Monoclinic Ge2Sb2Se2TeS2 from first principles

This crystal was built from Ge2Sb2Se2Te3 (Cm; itself made from Ge2Sb2Te5 by substitution) by replacing 66.7% of the Te by S in an ordered pattern.

Structure relaxed by PBE in the program VASP. Relaxed separately: the machine-learned potential SevenNet-0.

Computing times, on virtual CPUs of a shared server
Method | k-points | One run
PBE (VASP) | 5×5×4 | 5.6 min on 1 CPU
r2SCAN (VASP) | 5×5×4 | 4 min on 2 CPUs
HSEsol (VASP) | 3×3×2 | 4.8 min on 2 CPUs
SevenNet-0 | n/a | under 1 s on 1 CPU
One run is the wall time to compute the 9-atom cell from scratch, at fixed geometry with those k-points, plus any analysis of its bands, orbitals and charges, which differs between methods.

A machine-learned potential finds that this structure, once disturbed, distorts and gains at least 10 meV per atom. The formation energy's elemental references include the S8 molecule.

The crystal is monoclinic (Cm). Its primitive cell in fractional coordinates:
a, b, c = 7.079, 7.079, 9.425 Å; α, β, γ = 129.52°, 129.52°, 47.51°
Ge 0.5359 0.5359 0.0718
Ge 0.285 0.285 0.2144
Se 0.1906 0.1906 0.7714
Se 0.7965 0.7965 0.205
Sb 0.1165 0.1165 0.4299
Sb 0.9132 0.9132 0.5926
S 0.3697 0.3697 0.5493
S 0.6059 0.6059 0.3819
Te 0.9866 0.9866 0.9837

Sb has 3 S at 2.63 to 2.97, 2 Se at 2.64 to 3.08 and 1 Te at 3.10 to 3.27 Å.

At 0 K, SevenNet-0 finds it unstable, with imaginary vibration at the zone centre (down to 114i cm⁻¹).

Property | PBE | SevenNet-0
Formation energy (eV/atom) | −0.162 | −0.185
Volume per atom (Å³) | 27.82 | 28.08

It has no band gap in PBE. Local-orbital LDA in the program SIESTA disagrees on the volume per atom, giving 24.80 Å³.